Relaxed structures: SrMg5In2

One point defect at a time was put into SrMg5In2: In-on-Mg antisite (9-fold site); Mg-on-In antisite. The perfect cell has 24 atoms. Its lattice was held, and the atoms relaxed.

A neutral In-on-Mg antisite (9-fold site) in SrMg5In2 (Immm), 24-atom cell, relaxed in r2SCAN:
24
Lattice="0 8.5183 0 6.8898 -4.2592 -5.4543 -6.8898 4.2592 -5.4543" pbc="T T T"
In 2.299 0.006 -8.326
In -2.299 8.524 -8.326
In 0 4.269 -8.074
Mg 4.604 -1.538 -7.094
Mg 4.616 1.537 -7.104
Mg -4.604 6.981 -7.094
Mg 0 6.974 -7.071
Mg -4.616 10.055 -7.104
In 0 1.554 -6.923
Mg 2.309 0.004 -5.459
Sr -2.293 4.253 -5.469
Sr 2.293 4.253 -5.469
Mg -2.309 8.523 -5.459
Mg 4.606 -1.54 -3.819
Mg 0 1.534 -3.814
Mg 4.603 1.534 -3.823
Mg -4.606 6.979 -3.819
Mg 0 6.973 -3.814
Mg -4.603 10.052 -3.823
In 0 4.249 -2.886
In 2.304 0 -2.601
In -2.304 8.519 -2.601
Sr 0 0.023 0
Mg 0 4.241 -0.023

A neutral In-on-Mg antisite (9-fold site) in SrMg5In2 (Immm), 24-atom cell, relaxed in PBEsol (doubtful: it relaxed to a cell whose proportions differ from the given one's by over 8%):
24
Lattice="0 8.6844 0 6.4498 -4.3422 -5.5617 -6.4498 4.3422 -5.5617" pbc="T T T"
In 2.143 0.012 -8.48
In -2.143 8.696 -8.48
In 0 4.347 -8.224
Mg 4.29 -1.622 -7.189
Mg 4.332 1.622 -7.199
Mg 0 7.047 -7.159
Mg -4.29 7.062 -7.189
Mg -4.332 10.306 -7.199
In 0 1.643 -7.038
Mg 2.171 0.014 -5.565
Sr -2.155 4.323 -5.571
Sr 2.155 4.323 -5.571
Mg -2.171 8.698 -5.565
Mg 4.322 1.628 -3.955
Mg -4.322 10.313 -3.955
Mg 4.305 -1.632 -3.937
Mg 0 1.618 -3.923
Mg -4.305 7.053 -3.937
Mg 0 7.06 -3.942
In 0 4.328 -2.94
In 2.163 0.006 -2.654
In -2.163 8.691 -2.654
Sr 0 0.031 -0.011
Mg 0 4.305 -0.019

A neutral Mg-on-In antisite in SrMg5In2 (Immm), 24-atom cell, relaxed in r2SCAN:
{"group": "Imm2", "cell": {"a": 8.518, "b": 13.78, "c": 10.909}, "sites": [["In", "2a", 0, 0, 0.2373], ["In", "4d", 0, 0.3314, 0.7637], ["In", "4d", 0, 0.3333, 0.2384], ["Mg", "2a", 0, 0, 0.4996], ["Mg", "2a", 0, 0, 0.7649], ["Mg", "4c", 0.1766, 0.5, 0.3496], ["Mg", "4c", 0.1819, 0.5, 0.6499], ["Mg", "4d", 0, 0.3332, 0.5], ["Mg", "8e", 0.1793, 0.1658, 0.3481], ["Mg", "8e", 0.1822, 0.1669, 0.6478], ["Sr", "2b", 0, 0.5, 0.0027], ["Sr", "4d", 0, 0.168, 0.0044]]}

A neutral Mg-on-In antisite in SrMg5In2 (Immm), 24-atom cell, relaxed in PBEsol (doubtful: it relaxed to a cell whose proportions differ from the given one's by over 8%):
{"group": "Imm2", "cell": {"a": 8.684, "b": 12.9, "c": 11.123}, "sites": [["In", "2a", 0, 0, 0.2389], ["In", "4d", 0, 0.327, 0.7624], ["In", "4d", 0, 0.3339, 0.2379], ["Mg", "2a", 0, 0, 0.4986], ["Mg", "2a", 0, 0, 0.7638], ["Mg", "4c", 0.1846, 0.5, 0.356], ["Mg", "4c", 0.1855, 0.5, 0.6494], ["Mg", "4d", 0, 0.3332, 0.5007], ["Mg", "8e", 0.1878, 0.1676, 0.3528], ["Mg", "8e", 0.1903, 0.1657, 0.6417], ["Sr", "2b", 0, 0.5, 0.9987], ["Sr", "4d", 0, 0.1665, 0.0045]]}
